Tetragonal Mn3SiC from first principles

The starting structure is that of Mn3GeC (I4/mcm), with Ge replaced by Si.

Method
VASP relaxed the atoms and the lattice in PBE, with PBE PAW potentials (C, Si, Mn_pv), a 520 eV cutoff, Gaussian smearing of 0.1 eV and 7×7×7 k-points along the computed cell's own vectors. The spins are collinear and spin–orbit coupling is left out, so no moment has an orbital part. An atom's moment is the part within a sphere round it, so the atoms' moments needn't add up to the cell's. In a test, such moments on V to Ni lay typically 0.2 to 0.4 μB from measured ordered moments. In a test, a search of spin orders like the one below ended with antiparallel spins for three in four known antiferromagnets, and with parallel ones for seven in eight ferromagnets.

Computing times, on virtual CPUs of a shared Intel Xeon server
Method | k-points | Work | Runs | Total CPU time
PBE (VASP) | 7×7×7 | 1 cell of 10 atoms, relaxed | 7 | 14 h
A total includes any relaxation, mostly from another method's geometry, and further runs for band edges, spin states, other properties or references, whose cells and meshes can differ.

The PBE formation energy is against the pure elements, each relaxed by the same method, and has no fitted corrections. In a test on known compounds, such values lay typically 0.05 eV per atom from measured enthalpies, and over 0.18 in one case of ten. It doesn't show whether the crystal is stable against other compounds.

Structure
The crystal is tetragonal, I4/mcm (No. 140), with a = 5.188 Å, c = 7.881 Å. These and the sites are of the conventional cell, and the computed one has 10 atoms.

Element | Site | Position | Spin moment in PBE (μB)
C | 4c | 0, 0, 0 | −0.02
Si | 4b | 0, 1/2, 1/4 | −0.01
Mn | 8h | 0.1753, 0.3247, 0 | 1.35
Mn | 4a | 0, 0, 1/4 | −1.84

Results
Net spin moment of the 10-atom cell: PBE gives 1.69 μB
Formation energy: PBE gives −0.245 eV/atom
Volume: PBE gives 10.61 Å³ per atom

In PBE the state given has antiparallel spins that don't cancel, and no gap or one of under 0.1 eV. Its spins started with sizes of 4 μB on Mn. The crystal was first relaxed from a start with parallel spins, and two other patterns of signs were then tried at that geometry. The first state is the one given. The nearest other had antiparallel spins that cancel, and lay 53 meV per atom of Mn above it. An order that wasn't tried may lie lower. The relaxation kept the symmetry of the atoms and their starting spins. Any distortions of under 0.02 Å were then averaged out.